Relaxed structures from a DFT study of interstitial Mo in Pb2ZrTiO6 (R3m)

They can include metastable forms and reference structures, such as a clean host or a free molecule. Learned potentials proposed many of the starting structures, and made any amorphous part.

A periodic cell (1 Mo, 36 O, 12 Pb, 6 Ti and 6 Zr atoms, net moment 2 μB), relaxed in HSE06:
61
Lattice="5.7339 -6.621 -4.7477 -2.867 8.2762 -4.7477 5.7339 6.621 4.7477" pbc="T T T"
O 4.326 2.326 -7.614
Ti 2.801 1.617 -6.264
Mo 1.437 4.133 -6.345
O 4.3 0.692 -5.326
O 7.158 5.752 -5.301
O 2.996 3.172 -5.17
O 4.39 5.841 -5.242
O 1.368 5.952 -5.175
O 5.62 -1.759 -5.134
Pb 3.064 -1.539 -4.867
Pb 5.596 3.497 -4.802
Pb 3.039 8.18 -4.813
Zr 5.773 0.105 -3.909
Zr 2.725 4.9 -3.933
Zr 8.548 5.002 -3.862
Pb 6.244 -2.998 -3.059
O 4.157 -0.749 -2.868
O 5.581 1.795 -2.863
O 4.406 4.214 -2.892
O 2.969 6.682 -2.861
O 1.534 8.995 -2.871
O 4.231 9.002 -2.902
O 7.192 -0.861 -2.809
O 7.088 4.06 -2.824
O 8.679 6.655 -2.813
O 7.288 8.978 -2.803
O 1.398 4.086 -2.646
Pb 3.028 1.597 -2.505
Pb 5.474 6.532 -2.525
Pb -0.179 6.731 -2.519
Pb 8.686 1.685 -2.366
Ti 0.04 3.33 -1.554
Ti 2.779 8.239 -1.565
Ti 2.865 -1.646 -1.539
Ti 8.65 -1.616 -1.46
Ti 5.782 3.31 -1.503
O 2.765 0.068 -0.586
O 9.945 2.475 -0.568
O 4.215 2.554 -0.605
O 1.428 7.423 -0.579
O 4.275 7.433 -0.556
O 2.926 9.889 -0.58
O 8.604 -0.007 -0.536
O 7.079 2.45 -0.535
O 5.608 4.942 -0.533
O 7.222 7.383 -0.481
O 4.264 12.435 -0.536
O 1.258 2.45 -0.369
Pb 3.1 4.991 -0.167
Pb 0.199 0.11 -0.106
Pb 5.267 9.665 -0.02
Zr 2.967 1.618 0.838
Zr 8.632 1.667 0.897
Zr 5.792 6.593 0.873
O 2.829 3.384 1.883
O 8.545 3.47 1.947
O 4.21 5.718 1.878
O 4.352 10.712 1.922
O 7.156 5.714 1.963
O 5.656 8.331 1.961
Pb 5.822 3.409 2.342

A periodic cell (1 Mo, 36 O, 12 Pb, 6 Ti and 6 Zr atoms, charge -1, net moment 1 μB), relaxed in HSE06:
61
Lattice="5.7339 -6.621 -4.7477 -2.867 8.2762 -4.7477 5.7339 6.621 4.7477" pbc="T T T"
O 4.331 2.312 -7.612
Mo 1.446 4.152 -6.365
Ti 2.797 1.626 -6.278
O 4.289 0.715 -5.312
O 7.185 5.773 -5.276
O 5.6 -1.725 -5.157
O 3.01 3.195 -5.206
O 4.4 5.88 -5.242
O 1.369 5.961 -5.197
Pb 3.09 -1.563 -4.883
Pb 5.597 3.483 -4.799
Pb 2.996 8.16 -4.816
Zr 5.773 0.104 -3.894
Zr 2.684 4.882 -3.943
Zr 8.57 4.991 -3.851
Pb 6.253 -2.969 -3.09
O 4.169 -0.75 -2.862
O 5.568 1.818 -2.886
O 4.403 4.243 -2.904
O 2.933 6.676 -2.916
O 1.532 8.962 -2.91
O 4.228 8.969 -2.895
O 7.269 -0.723 -2.778
O 7.097 4.045 -2.825
O 8.674 6.626 -2.773
O 7.306 8.999 -2.808
O 1.408 4.058 -2.627
Pb 5.41 6.488 -2.559
Pb 3.022 1.59 -2.493
Pb -0.198 6.728 -2.5
Pb 8.708 1.659 -2.391
Ti 0.02 3.312 -1.561
Ti 2.759 8.248 -1.574
Ti 2.847 -1.663 -1.547
Ti 5.788 3.307 -1.488
Ti 8.66 -1.605 -1.441
O 2.745 0.075 -0.61
O 4.221 2.532 -0.608
O 4.183 7.293 -0.589
O 1.395 7.422 -0.602
O 2.881 9.876 -0.622
O 8.677 0.005 -0.515
O 7.078 2.437 -0.533
O 9.927 2.515 -0.536
O 5.641 4.922 -0.522
O 7.199 7.436 -0.466
O 4.264 12.424 -0.534
O 1.257 2.463 -0.313
Pb 0.2 0.154 -0.16
Pb 3.07 5.063 -0.148
Pb 5.31 9.623 -0.072
Zr 2.956 1.641 0.847
Zr 8.624 1.657 0.913
Zr 5.8 6.621 0.867
O 8.559 3.478 1.936
O 4.235 5.708 1.875
O 7.157 5.707 1.945
O 4.382 10.708 1.932
O 2.912 3.352 1.957
O 5.718 8.264 2.123
Pb 5.763 3.434 2.339

A periodic cell (1 Mo, 36 O, 12 Pb, 6 Ti and 6 Zr atoms, charge -2), relaxed in HSE06:
61
Lattice="5.7339 -6.621 -4.7477 -2.867 8.2762 -4.7477 5.7339 6.621 4.7477" pbc="T T T"
O 4.364 2.29 -7.612
Mo 1.516 4.186 -6.4
Ti 2.72 1.7 -6.268
O 4.303 0.755 -5.3
O 7.21 5.796 -5.29
O 3.118 3.268 -5.225
O 4.431 5.895 -5.203
O 1.478 6.01 -5.206
O 5.603 -1.75 -5.101
Pb 3.015 -1.536 -4.838
Pb 5.555 3.461 -4.823
Pb 2.928 8.084 -4.826
Zr 5.751 0.117 -3.908
Zr 2.656 4.852 -3.897
Zr 8.571 4.985 -3.843
Pb 6.275 -2.968 -3.116
O 4.152 -0.702 -2.863
O 5.591 1.82 -2.886
O 4.416 4.251 -2.885
O 2.954 6.658 -2.919
O 1.533 8.94 -2.909
O 4.231 8.952 -2.865
O 7.359 9.049 -2.934
O 7.262 -0.784 -2.807
O 7.12 4.04 -2.812
O 8.663 6.63 -2.773
O 1.391 4.049 -2.592
Pb 5.375 6.452 -2.584
Pb 3.024 1.485 -2.462
Pb -0.291 6.793 -2.508
Pb 8.7 1.745 -2.396
Ti -0.021 3.317 -1.557
Ti 2.754 8.285 -1.56
Ti 2.842 -1.764 -1.514
Ti 5.778 3.311 -1.475
Ti 8.646 -1.598 -1.433
O 2.781 0.054 -0.595
O 4.247 2.503 -0.601
O 4.161 7.215 -0.586
O 1.415 7.398 -0.593
O 2.841 9.865 -0.614
O 8.672 0.011 -0.537
O 7.09 2.444 -0.533
O 9.92 2.497 -0.548
O 5.668 4.913 -0.515
O 4.264 12.421 -0.525
O 7.217 7.419 -0.44
O 1.258 2.443 -0.284
Pb 0.153 0.194 -0.173
Pb 3.029 5.145 -0.162
Pb 5.449 9.638 -0.182
Zr 2.96 1.638 0.837
Zr 8.578 1.644 0.903
Zr 5.771 6.66 0.874
O 8.622 3.492 1.856
O 4.246 5.673 1.86
O 7.146 5.678 1.926
O 2.914 3.321 1.99
O 4.364 10.688 1.966
O 5.727 8.234 2.19
Pb 5.685 3.511 2.317

A periodic cell (1 Mo, 36 O, 12 Pb, 6 Ti and 6 Zr atoms, charge +6), relaxed in DD-RSH-CAM:
61
Lattice="5.7339 -6.621 -4.7477 -2.867 8.2762 -4.7477 5.7339 6.621 4.7477" pbc="T T T"
O 4.221 2.435 -7.524
Ti 3.075 1.674 -6.286
O 5.808 -1.56 -5.273
O 2.858 3.363 -5.327
O 7.254 6.038 -5.334
O 4.25 0.86 -5.171
O 1.414 5.893 -5.214
O 4.363 5.924 -5.242
O 4.418 -3.922 -5.061
Pb 5.758 3.158 -4.768
Pb 0.013 3.584 -4.246
Zr 8.609 5.016 -3.989
Zr 2.892 5.027 -3.933
Zr 5.593 -0.1 -3.775
O 7.124 8.766 -3.001
O 4.42 8.862 -3.022
O 7.283 -0.791 -2.861
Pb 8.528 1.344 -2.899
O 7.058 4.207 -2.936
O 1.6 9.175 -2.875
O 4.219 -1.077 -2.764
O 5.711 1.757 -2.809
O 0.094 1.854 -2.751
O 1.405 4.206 -2.754
O 4.399 4.168 -2.843
Pb 5.763 6.101 -2.756
O 2.799 6.769 -2.823
O -1.34 4.239 -2.747
O 8.591 6.595 -2.602
Pb 5.449 -3.333 -2.426
Pb 2.776 1.797 -2.423
Pb 0.033 6.546 -2.422
O 5.846 10.722 -2.34
Mo 5.773 8.926 -1.788
Ti 8.508 -1.667 -1.575
Ti 2.708 8.312 -1.578
Ti 5.636 3.254 -1.522
Ti 2.813 -1.421 -1.408
Ti 0.063 3.344 -1.302
O 8.723 0.109 -0.771
O 4.497 7.901 -0.725
O 6.966 7.862 -0.691
O 2.842 10.052 -0.654
Pb 8.483 5.038 -0.633
O 5.859 5.109 -0.643
O 2.948 0.124 -0.517
O 1.509 2.616 -0.454
O 4.303 2.611 -0.51
O 7.143 2.705 -0.549
O 1.527 7.572 -0.454
O 4.349 12.576 -0.452
Pb 5.549 -0.129 -0.107
Pb 2.87 4.934 -0.109
Zr 8.559 1.731 0.344
Zr 5.844 6.656 0.822
Zr 2.811 1.709 0.949
O 4.224 5.988 1.695
O 3.01 3.489 1.929
O 7.265 5.824 1.966
Pb 5.603 3.301 2.241
Pb 5.587 6.461 4.392

A periodic cell (1 Mo, 36 O, 12 Pb, 6 Ti and 6 Zr atoms, charge +5, net moment 1 μB), relaxed in DD-RSH-CAM:
61
Lattice="5.7339 -6.621 -4.7477 -2.867 8.2762 -4.7477 5.7339 6.621 4.7477" pbc="T T T"
O 4.241 2.429 -7.519
Ti 3.044 1.669 -6.295
O 5.807 -1.571 -5.264
O 2.852 3.361 -5.32
O 7.254 6.025 -5.332
O 4.248 0.839 -5.187
O 1.41 5.895 -5.208
O 4.378 5.923 -5.228
O 4.396 -3.935 -5.093
Pb 5.771 3.149 -4.774
Pb 2.678 8.151 -4.836
Pb 0.025 3.619 -4.243
Zr 8.606 5.002 -3.978
Zr 2.906 5.018 -3.946
Zr 5.599 -0.099 -3.778
O 7.202 8.824 -2.965
O 4.348 8.918 -2.977
O 7.294 -0.779 -2.857
Pb 8.554 1.334 -2.871
O 7.059 4.201 -2.934
O 1.583 9.161 -2.887
O 4.222 -1.081 -2.777
O 5.712 1.758 -2.821
O 0.098 1.856 -2.76
O 1.415 4.205 -2.752
O 4.4 4.165 -2.844
Pb 5.762 6.131 -2.75
O 2.792 6.764 -2.841
O -1.334 4.237 -2.747
O 8.613 6.605 -2.655
Pb 5.372 -3.365 -2.455
Pb 2.772 1.793 -2.42
Pb 0.034 6.573 -2.395
O 5.872 10.847 -2.416
Mo 5.773 8.982 -1.76
Ti 8.51 -1.675 -1.565
Ti 2.743 8.302 -1.58
Ti 5.644 3.26 -1.525
Ti 2.804 -1.446 -1.425
Ti 0.049 3.338 -1.305
O 8.735 0.087 -0.745
O 7.005 7.81 -0.706
O 4.464 7.861 -0.727
O 2.824 10.048 -0.656
Pb 8.459 5.034 -0.579
O 5.856 5.101 -0.649
O 2.935 0.108 -0.532
O 1.498 2.601 -0.462
O 4.305 2.606 -0.522
O 7.149 2.701 -0.546
O 1.52 7.562 -0.468
O 4.344 12.557 -0.471
Pb 2.88 4.937 -0.097
Zr 8.543 1.718 0.402
Zr 5.847 6.684 0.807
Zr 2.807 1.707 0.95
O 4.223 5.996 1.679
O 3.013 3.492 1.92
O 7.281 5.809 1.919
Pb 5.625 3.296 2.251
Pb 5.563 6.461 4.473

A periodic cell (1 Mo, 36 O, 12 Pb, 6 Ti and 6 Zr atoms, charge +4, net moment 2 μB), relaxed in DD-RSH-CAM:
61
Lattice="5.7339 -6.621 -4.7477 -2.867 8.2762 -4.7477 5.7339 6.621 4.7477" pbc="T T T"
O 4.189 2.39 -7.578
Mo 1.345 4.081 -6.375
Ti 2.976 1.491 -6.246
O 2.73 3.265 -5.275
O 1.321 5.698 -5.278
O 7.097 5.679 -5.322
O 4.283 5.818 -5.283
O 5.613 -1.735 -5.2
O 4.239 0.754 -5.243
Pb 2.951 8.117 -4.859
Pb 3.094 -1.652 -4.791
Pb 5.785 3.46 -4.806
Zr 5.75 0.096 -3.861
Zr 8.561 5.049 -3.864
Zr 2.891 4.958 -3.826
Pb 6.292 -2.953 -2.869
O 4.317 4.027 -2.869
O 7.029 4.092 -2.87
O 4.169 8.964 -2.946
O 7.153 -0.959 -2.839
O 4.18 -0.873 -2.838
O 5.606 1.749 -2.793
O 2.74 6.695 -2.834
O 8.489 6.752 -2.822
O 1.513 9.104 -2.754
O 7.101 9.157 -2.807
O 1.341 4.127 -2.693
Pb 8.739 1.672 -2.525
Pb 3.071 1.791 -2.478
Pb 0.194 6.445 -2.455
Pb 5.798 6.729 -2.391
Ti 8.693 -1.654 -1.5
Ti 2.754 -1.498 -1.498
Ti 0.044 3.3 -1.462
Ti 5.751 3.334 -1.528
Ti 2.813 8.258 -1.539
O 8.549 -0.037 -0.607
O 9.935 2.465 -0.626
O 4.188 2.569 -0.55
O 5.591 4.973 -0.568
O 7.175 7.372 -0.556
O 2.827 0 -0.502
O 7.051 2.492 -0.546
O 1.424 7.453 -0.541
O 4.311 7.54 -0.531
O 2.99 9.917 -0.532
O 4.229 12.501 -0.549
O 1.254 2.441 -0.398
Pb 3.138 4.924 -0.156
Pb 0.107 0.161 -0.017
Pb 5.267 9.661 0.109
Zr 8.434 1.587 0.646
Zr 2.941 1.58 0.909
Zr 5.814 6.54 0.869
O 4.319 10.687 1.847
O 2.729 3.395 1.877
O 4.204 5.695 1.888
O 7.234 5.66 1.935
O 5.589 8.349 1.858
O 8.598 3.246 1.96
Pb 5.836 3.277 2.343

A periodic cell (1 Mo, 36 O, 12 Pb, 6 Ti and 6 Zr atoms, charge +3, net moment 3 μB), relaxed in DD-RSH-CAM:
61
Lattice="5.7339 -6.621 -4.7477 -2.867 8.2762 -4.7477 5.7339 6.621 4.7477" pbc="T T T"
O 4.249 2.38 -7.644
Pb 3.371 4.905 -7.008
Ti 2.837 1.707 -6.315
O 4.443 0.95 -5.288
O 3.047 3.346 -5.346
O 4.371 5.782 -5.28
O 7.234 5.794 -5.317
O 5.773 -1.73 -5.247
O 1.469 5.84 -5.2
Pb 5.63 3.325 -4.782
Pb 2.77 8.124 -4.781
Mo 4.318 -2.523 -4.028
Zr 8.605 5.016 -3.984
Zr 5.775 0.109 -3.859
Zr 2.826 4.922 -3.829
O 4.278 -0.884 -2.804
O 7.297 -0.859 -2.843
O 5.846 1.807 -2.821
O 1.438 3.985 -2.786
O 4.478 4.116 -2.845
O 3.008 6.654 -2.844
O 1.508 8.939 -2.813
O 4.265 8.979 -2.761
O 7.286 8.981 -2.812
O 7.313 4.096 -2.696
O 8.722 6.571 -2.648
Pb 2.69 1.528 -2.47
Pb 8.481 1.896 -2.472
Pb 5.399 6.635 -2.534
Pb -0.128 6.796 -2.429
Ti 0.077 3.299 -1.676
Ti 8.698 -1.567 -1.488
Ti 5.676 3.232 -1.468
Ti 2.837 8.317 -1.465
Ti 2.911 -1.656 -1.443
Pb 8.101 5.264 -0.806
O 1.427 2.338 -0.579
O 8.655 -0.064 -0.489
O 2.943 -0.039 -0.542
O 7.168 2.429 -0.52
O 10.108 2.442 -0.491
O 4.355 2.503 -0.482
O 5.901 4.955 -0.55
O 1.535 7.37 -0.498
O 4.323 7.387 -0.54
O 7.326 7.379 -0.464
O 2.964 9.845 -0.455
O 4.412 12.319 -0.52
Pb 5.548 10.011 -0.178
Pb 0.029 0.277 -0.105
Pb 2.767 5.108 -0.028
Zr 8.51 1.544 0.884
Zr 2.949 1.653 0.855
Zr 5.704 6.646 0.887
O 4.263 5.601 1.875
O 5.808 8.322 1.93
O 4.455 10.635 1.861
O 2.72 3.309 1.964
O 8.644 3.321 1.973
O 7.168 5.707 2.017
Pb 5.852 3.616 2.2

A periodic cell (1 Mo, 36 O, 12 Pb, 6 Ti and 6 Zr atoms, charge +2, net moment 4 μB), relaxed in DD-RSH-CAM:
61
Lattice="5.7339 -6.621 -4.7477 -2.867 8.2762 -4.7477 5.7339 6.621 4.7477" pbc="T T T"
O 4.308 2.346 -7.635
Mo 1.444 4.127 -6.396
Ti 2.882 1.542 -6.245
O 4.277 0.742 -5.325
O 7.158 5.743 -5.319
O 4.387 5.833 -5.257
O 5.633 -1.738 -5.208
O 2.905 3.223 -5.241
O 1.383 5.848 -5.239
Pb 3.111 -1.647 -4.817
Pb 5.655 3.513 -4.807
Pb 2.975 8.141 -4.83
Zr 5.769 0.118 -3.881
Zr 2.812 4.956 -3.845
Zr 8.553 5.023 -3.849
Pb 6.29 -2.95 -3.132
O 4.2 -0.827 -2.884
O 4.343 4.107 -2.879
O 7.037 4.113 -2.857
O 1.548 9.019 -2.863
O 4.247 8.982 -2.913
O 7.208 -0.856 -2.843
O 5.606 1.794 -2.849
O 2.882 6.696 -2.849
O 8.608 6.716 -2.835
O 7.231 9.062 -2.842
O 1.374 4.065 -2.73
Pb 8.768 1.575 -2.466
Pb 3.062 1.767 -2.488
Pb -0.055 6.695 -2.485
Pb 5.652 6.69 -2.436
Ti 0.048 3.325 -1.556
Ti 2.787 8.259 -1.553
Ti 8.661 -1.668 -1.478
Ti 2.827 -1.542 -1.506
Ti 5.794 3.328 -1.53
O 2.852 0.026 -0.567
O 8.601 -0.009 -0.599
O 7.088 2.465 -0.558
O 9.967 2.471 -0.602
O 4.232 2.557 -0.598
O 5.615 4.964 -0.558
O 7.193 7.401 -0.558
O 1.411 7.458 -0.591
O 4.278 7.456 -0.56
O 2.93 9.914 -0.578
O 4.283 12.467 -0.561
O 1.295 2.456 -0.434
Pb 3.175 5.011 -0.167
Pb 0.135 0.144 -0.035
Pb 5.242 9.662 0.039
Zr 8.53 1.624 0.725
Zr 2.978 1.629 0.856
Zr 5.837 6.561 0.886
O 2.845 3.401 1.879
O 8.59 3.352 1.917
O 4.23 5.744 1.861
O 7.238 5.686 1.934
O 5.632 8.327 1.917
O 4.341 10.727 1.903
Pb 5.859 3.358 2.358

A periodic cell (1 Mo, 36 O, 12 Pb, 6 Ti and 6 Zr atoms, charge +1, net moment 3 μB), relaxed in DD-RSH-CAM:
61
Lattice="5.7339 -6.621 -4.7477 -2.867 8.2762 -4.7477 5.7339 6.621 4.7477" pbc="T T T"
O 4.316 2.346 -7.635
Mo 1.453 4.116 -6.366
Ti 2.79 1.634 -6.276
O 4.282 0.703 -5.332
O 7.156 5.748 -5.318
O 4.39 5.832 -5.277
O 5.635 -1.75 -5.191
O 2.962 3.216 -5.176
O 1.389 5.891 -5.193
Pb 3.082 -1.506 -4.87
Pb 5.603 3.528 -4.8
Pb 3.049 8.17 -4.82
Zr 5.776 0.126 -3.917
Zr 2.767 4.928 -3.878
Zr 8.542 5.015 -3.857
Pb 6.289 -2.956 -3.13
O 4.185 -0.804 -2.883
O 5.593 1.793 -2.859
O 4.4 4.192 -2.88
O 1.56 9.019 -2.87
O 4.268 9.016 -2.911
O 7.202 -0.859 -2.849
O 7.067 4.083 -2.842
O 2.972 6.707 -2.848
O 8.676 6.683 -2.835
O 7.26 9.01 -2.833
O 1.375 4.069 -2.712
Pb 3.053 1.643 -2.481
Pb 5.526 6.609 -2.479
Pb -0.193 6.728 -2.503
Pb 8.711 1.643 -2.407
Ti 0.049 3.33 -1.554
Ti 2.777 8.243 -1.568
Ti 2.878 -1.642 -1.544
Ti 8.661 -1.639 -1.486
Ti 5.793 3.32 -1.525
O 2.806 0.044 -0.59
O 8.587 -0.004 -0.588
O 7.097 2.447 -0.57
O 9.966 2.47 -0.589
O 4.233 2.555 -0.608
O 4.284 7.449 -0.561
O 1.426 7.457 -0.588
O 2.942 9.909 -0.59
O 4.277 12.465 -0.562
O 5.62 4.95 -0.546
O 7.21 7.399 -0.525
O 1.287 2.455 -0.426
Pb 3.16 4.982 -0.16
Pb 0.229 0.089 -0.103
Pb 5.223 9.639 0.031
Zr 2.988 1.615 0.834
Zr 8.614 1.661 0.802
Zr 5.817 6.569 0.884
O 2.84 3.392 1.859
O 4.226 5.72 1.868
O 7.219 5.718 1.933
O 5.638 8.329 1.929
O 4.343 10.712 1.904
O 8.567 3.405 1.955
Pb 5.852 3.357 2.354

A periodic cell (1 Mo, 36 O, 12 Pb, 6 Ti and 6 Zr atoms, net moment 2 μB), relaxed in DD-RSH-CAM:
61
Lattice="5.7339 -6.621 -4.7477 -2.867 8.2762 -4.7477 5.7339 6.621 4.7477" pbc="T T T"
O 4.325 2.324 -7.63
Mo 1.432 4.13 -6.367
Ti 2.789 1.602 -6.254
O 4.301 0.701 -5.328
O 4.402 5.839 -5.26
O 7.169 5.759 -5.307
O 5.611 -1.761 -5.15
O 2.975 3.167 -5.188
O 1.352 5.946 -5.198
Pb 3.074 -1.545 -4.841
Pb 5.577 3.513 -4.787
Pb 3.053 8.165 -4.793
Zr 5.78 0.112 -3.906
Zr 2.693 4.892 -3.938
Zr 8.543 5.001 -3.845
Pb 6.276 -2.982 -3.068
O 4.159 -0.753 -2.877
O 5.589 1.797 -2.863
O 4.379 4.205 -2.906
O 2.961 6.686 -2.874
O 1.539 8.985 -2.872
O 4.227 8.999 -2.914
O 7.203 -0.865 -2.822
O 7.054 4.083 -2.832
O 8.688 6.656 -2.807
O 7.298 8.974 -2.795
O 1.367 4.086 -2.657
Pb 3.038 1.607 -2.479
Pb 5.445 6.521 -2.514
Pb -0.184 6.733 -2.495
Pb 8.695 1.691 -2.339
Ti 2.777 8.244 -1.561
Ti 2.855 -1.641 -1.537
Ti 8.658 -1.617 -1.455
Ti 0.038 3.325 -1.543
Ti 5.781 3.307 -1.502
O 2.772 0.065 -0.596
O 4.229 2.541 -0.603
O 7.092 2.47 -0.553
O 9.953 2.466 -0.557
O 1.431 7.425 -0.588
O 4.271 7.434 -0.57
O 2.938 9.888 -0.592
O 8.605 -0.005 -0.55
O 5.599 4.945 -0.547
O 7.224 7.377 -0.484
O 4.261 12.443 -0.54
O 1.265 2.453 -0.389
Pb 0.199 0.122 -0.083
Pb 3.117 4.998 -0.135
Pb 5.263 9.668 -0.008
Zr 2.976 1.614 0.844
Zr 8.638 1.666 0.919
Zr 5.798 6.595 0.884
O 2.839 3.382 1.874
O 4.212 5.709 1.868
O 4.342 10.699 1.918
O 8.549 3.475 1.952
O 7.168 5.72 1.956
O 5.654 8.335 1.951
Pb 5.829 3.403 2.37

A periodic cell (1 Mo, 36 O, 12 Pb, 6 Ti and 6 Zr atoms, charge -1, net moment 1 μB), relaxed in DD-RSH-CAM:
61
Lattice="5.7339 -6.621 -4.7477 -2.867 8.2762 -4.7477 5.7339 6.621 4.7477" pbc="T T T"
O 4.334 2.317 -7.626
Mo 1.441 4.151 -6.372
Ti 2.795 1.611 -6.267
O 4.294 0.722 -5.318
O 7.194 5.777 -5.29
O 4.416 5.884 -5.26
O 5.59 -1.73 -5.171
O 2.992 3.183 -5.217
O 1.356 5.964 -5.216
Pb 3.102 -1.573 -4.85
Pb 5.578 3.502 -4.781
Pb 3.012 8.147 -4.799
Zr 2.65 4.869 -3.952
Zr 5.778 0.115 -3.891
Zr 8.565 4.997 -3.84
Pb 6.265 -2.967 -3.097
O 4.171 -0.744 -2.873
O 5.578 1.821 -2.885
O 4.377 4.234 -2.919
O 2.925 6.674 -2.935
O 1.535 8.96 -2.906
O 4.225 8.962 -2.906
O 7.271 -0.73 -2.79
O 7.071 4.068 -2.839
O 8.686 6.627 -2.771
O 7.318 8.992 -2.796
O 1.38 4.058 -2.642
Pb 3.034 1.595 -2.468
Pb 5.383 6.464 -2.545
Pb -0.199 6.722 -2.476
Pb 8.703 1.658 -2.353
Ti 0.016 3.305 -1.562
Ti 2.756 8.247 -1.578
Ti 2.838 -1.65 -1.541
Ti 5.791 3.305 -1.485
Ti 8.669 -1.601 -1.441
O 2.751 0.075 -0.614
O 4.237 2.52 -0.609
O 4.174 7.284 -0.61
O 1.395 7.424 -0.609
O 2.895 9.871 -0.637
O 8.677 0.006 -0.525
O 7.092 2.459 -0.548
O 9.941 2.505 -0.53
O 5.63 4.923 -0.536
O 7.207 7.428 -0.469
O 4.263 12.43 -0.544
O 1.259 2.469 -0.325
Pb 0.203 0.171 -0.129
Pb 3.087 5.08 -0.13
Pb 5.303 9.618 -0.068
Zr 2.968 1.638 0.855
Zr 8.635 1.657 0.938
Zr 5.809 6.627 0.876
O 2.909 3.353 1.946
O 8.565 3.491 1.942
O 4.236 5.709 1.863
O 7.166 5.716 1.941
O 4.365 10.697 1.928
O 5.722 8.262 2.129
Pb 5.766 3.426 2.367

A periodic cell (1 Mo, 36 O, 12 Pb, 6 Ti and 6 Zr atoms, charge -2), relaxed in DD-RSH-CAM:
61
Lattice="5.7339 -6.621 -4.7477 -2.867 8.2762 -4.7477 5.7339 6.621 4.7477" pbc="T T T"
O 4.385 2.286 -7.625
Mo 1.489 4.181 -6.399
Ti 2.732 1.678 -6.264
O 4.319 0.782 -5.312
O 7.218 5.805 -5.303
O 3.092 3.247 -5.228
O 4.451 5.898 -5.228
O 1.446 6.014 -5.214
O 5.604 -1.765 -5.086
Pb 3.03 -1.57 -4.802
Pb 5.524 3.483 -4.812
Pb 2.94 8.057 -4.815
Zr 5.766 0.122 -3.927
Zr 2.611 4.836 -3.909
Zr 8.577 4.98 -3.825
Pb 6.283 -2.959 -3.105
O 4.15 -0.681 -2.881
O 5.606 1.817 -2.885
O 4.385 4.24 -2.905
O 2.936 6.648 -2.947
O 1.533 8.941 -2.907
O 4.222 8.939 -2.876
O 7.368 9.033 -2.912
O 7.247 -0.816 -2.827
O 7.091 4.068 -2.829
O 8.682 6.626 -2.769
O 1.357 4.032 -2.606
Pb 5.355 6.419 -2.587
Pb 3.053 1.471 -2.46
Pb -0.292 6.821 -2.509
Pb 8.714 1.743 -2.355
Ti 2.764 8.29 -1.568
Ti 2.829 -1.736 -1.506
Ti -0.022 3.308 -1.541
Ti 5.786 3.304 -1.473
Ti 8.659 -1.594 -1.445
O 2.791 0.056 -0.606
O 4.268 2.489 -0.607
O 4.14 7.188 -0.632
O 1.421 7.412 -0.6
O 2.877 9.866 -0.627
O 8.671 0.015 -0.549
O 7.108 2.476 -0.537
O 9.92 2.499 -0.521
O 5.642 4.914 -0.536
O 4.262 12.446 -0.533
O 7.228 7.429 -0.447
O 1.262 2.461 -0.267
Pb 0.15 0.229 -0.166
Pb 3.052 5.144 -0.167
Pb 5.473 9.592 -0.174
Zr 2.971 1.65 0.835
Zr 8.587 1.641 0.942
Zr 5.761 6.697 0.877
O 4.237 5.693 1.846
O 8.606 3.511 1.868
O 7.148 5.704 1.913
O 2.906 3.33 1.974
O 4.343 10.661 1.982
Pb 5.707 3.517 2.344
O 5.722 8.209 2.274

A periodic cell (36 O, 12 Pb, 6 Ti and 6 Zr atoms), relaxed in HSE06:
60
Lattice="5.7339 -6.621 -4.7477 -2.867 8.2762 -4.7477 5.7339 6.621 4.7477" pbc="T T T"
O 4.276 2.378 -7.629
Ti 2.781 1.641 -6.214
O 5.647 -1.691 -5.263
O 4.28 0.837 -5.312
O 2.907 3.309 -5.314
O 1.422 5.801 -5.305
O 4.31 5.793 -5.292
O 7.156 5.784 -5.311
Pb 5.61 3.331 -4.752
Pb 2.934 -1.671 -4.738
Pb 2.906 8.249 -4.732
Zr 5.757 0.001 -3.862
Zr 2.771 4.928 -3.852
Zr 8.519 4.997 -3.842
O 4.16 -0.821 -2.868
O 5.599 1.746 -2.861
O 4.343 4.126 -2.878
O 2.939 6.684 -2.882
O 1.51 8.996 -2.855
O 7.224 -0.891 -2.838
O 7.049 4.049 -2.841
O 1.288 4.056 -2.832
O 8.628 6.714 -2.83
O 4.242 9.014 -2.841
O 7.283 9.078 -2.85
Pb 5.466 6.598 -2.457
Pb 5.803 -3.311 -2.405
Pb 3.037 1.601 -2.431
Pb 8.731 1.776 -2.433
Pb -0.164 6.768 -2.434
Ti 2.868 -1.663 -1.465
Ti 8.582 -1.625 -1.46
Ti 0.039 3.331 -1.458
Ti 5.766 3.316 -1.466
Ti 2.807 8.317 -1.464
O 2.856 -0.02 -0.572
O 4.266 2.48 -0.572
O 9.987 2.478 -0.562
O 5.666 4.945 -0.558
O 1.417 7.433 -0.553
O 4.257 7.411 -0.559
O 8.585 -0.029 -0.527
O 1.348 2.451 -0.507
O 7.113 2.482 -0.523
O 7.177 7.476 -0.494
O 2.883 9.89 -0.525
O 4.308 12.387 -0.538
Pb 0.038 0.093 0.001
Pb 2.907 5.007 0.015
Pb 5.578 9.95 0.018
Zr 2.904 1.68 0.884
Zr 8.604 1.652 0.909
Zr 5.743 6.631 0.883
O 2.83 3.388 1.891
O 8.608 3.406 1.886
O 4.217 5.697 1.876
O 7.173 5.675 1.911
O 5.596 8.351 1.896
O 4.288 10.677 1.879
Pb 5.754 3.477 2.326
